Relaxed structures: YAuSn

One point defect at a time was put into YAuSn: Au vacancy; Y-on-Au antisite; Sn-on-Au antisite. The perfect cell has 24 atoms. Its lattice was held, and the atoms relaxed.

YAuSn (F-43m), relaxed in r2SCAN (VASP):
{"group": "F-43m", "cell": {"a": 6.699}, "sites": [["Au", "4d", 0.25, 0.25, 0.75], ["Sn", "4a", 0, 0, 0], ["Y", "4b", 0, 0, 0.5]]}

A neutral Au vacancy in YAuSn (F-43m), 24-atom cell, relaxed in r2SCAN (VASP):
{"group": "F-43m", "cell": {"a": 13.398}, "sites": [["Au", "4c", 0.25, 0.25, 0.25], ["Au", "24f", 0, 0, 0.2465], ["Sn", "16e", 0.1235, 0.1235, 0.1235], ["Sn", "16e", 0.1246, 0.1246, 0.6246], ["Y", "16e", 0.1245, 0.1245, 0.3755], ["Y", "16e", 0.1353, 0.1353, 0.8647]]}

A neutral Au vacancy in YAuSn (F-43m), 24-atom cell, relaxed in PBEsol (GPAW):
{"group": "F-43m", "cell": {"a": 13.27}, "sites": [["Au", "4c", 0.25, 0.25, 0.25], ["Au", "24f", 0, 0, 0.2468], ["Sn", "16e", 0.1235, 0.1235, 0.1235], ["Sn", "16e", 0.1245, 0.1245, 0.6245], ["Y", "16e", 0.1247, 0.1247, 0.3753], ["Y", "16e", 0.1355, 0.1355, 0.8645]]}

A neutral Y-on-Au antisite in YAuSn (F-43m), 24-atom cell, spin-polarized, relaxed in r2SCAN (VASP):
{"group": "F-43m", "cell": {"a": 13.398}, "sites": [["Au", "4c", 0.25, 0.25, 0.25], ["Au", "24f", 0, 0, 0.2512], ["Sn", "16e", 0.1242, 0.1242, 0.6242], ["Sn", "16e", 0.1274, 0.1274, 0.1274], ["Y", "4d", 0.25, 0.25, 0.75], ["Y", "16e", 0.1159, 0.1159, 0.8841], ["Y", "16e", 0.1237, 0.1237, 0.3763]]}

A neutral Y-on-Au antisite in YAuSn (F-43m), 24-atom cell, spin-polarized, relaxed in PBEsol (GPAW) (doubtful):
{"group": "F-43m", "cell": {"a": 13.27}, "sites": [["Au", "4c", 0.25, 0.25, 0.25], ["Au", "24f", 0, 0, 0.252], ["Sn", "16e", 0.1241, 0.1241, 0.6241], ["Sn", "16e", 0.1273, 0.1273, 0.1273], ["Y", "4d", 0.25, 0.25, 0.75], ["Y", "16e", 0.1145, 0.1145, 0.8855], ["Y", "16e", 0.124, 0.124, 0.376]]}

A neutral Sn-on-Au antisite in YAuSn (F-43m), 24-atom cell, relaxed in r2SCAN (VASP):
{"group": "F-43m", "cell": {"a": 13.398}, "sites": [["Au", "4c", 0.25, 0.25, 0.25], ["Au", "24f", 0, 0, 0.2508], ["Sn", "4d", 0.25, 0.25, 0.75], ["Sn", "16e", 0.1207, 0.1207, 0.6207], ["Sn", "16e", 0.1263, 0.1263, 0.1263], ["Y", "16e", 0.1193, 0.1193, 0.8807], ["Y", "16e", 0.1261, 0.1261, 0.3739]]}

A neutral Sn-on-Au antisite in YAuSn (F-43m), 24-atom cell, relaxed in PBEsol (GPAW):
{"group": "F-43m", "cell": {"a": 13.27}, "sites": [["Au", "4c", 0.25, 0.25, 0.25], ["Au", "24f", 0, 0, 0.2506], ["Sn", "4d", 0.25, 0.25, 0.75], ["Sn", "16e", 0.1206, 0.1206, 0.6206], ["Sn", "16e", 0.1263, 0.1263, 0.1263], ["Y", "16e", 0.1197, 0.1197, 0.8803], ["Y", "16e", 0.1262, 0.1262, 0.3739]]}

A neutral Sn-on-Au antisite in YAuSn (F-43m), 24-atom cell, relaxed in PBE (CP2K):
{"group": "F-43m", "cell": {"a": 13.493}, "sites": [["Au", "4c", 0.25, 0.25, 0.25], ["Au", "24f", 0, 0, 0.2503], ["Sn", "4d", 0.25, 0.25, 0.75], ["Sn", "16e", 0.1204, 0.1204, 0.6204], ["Sn", "16e", 0.1263, 0.1263, 0.1263], ["Y", "16e", 0.1192, 0.1192, 0.8808], ["Y", "16e", 0.1259, 0.1259, 0.3741]]}
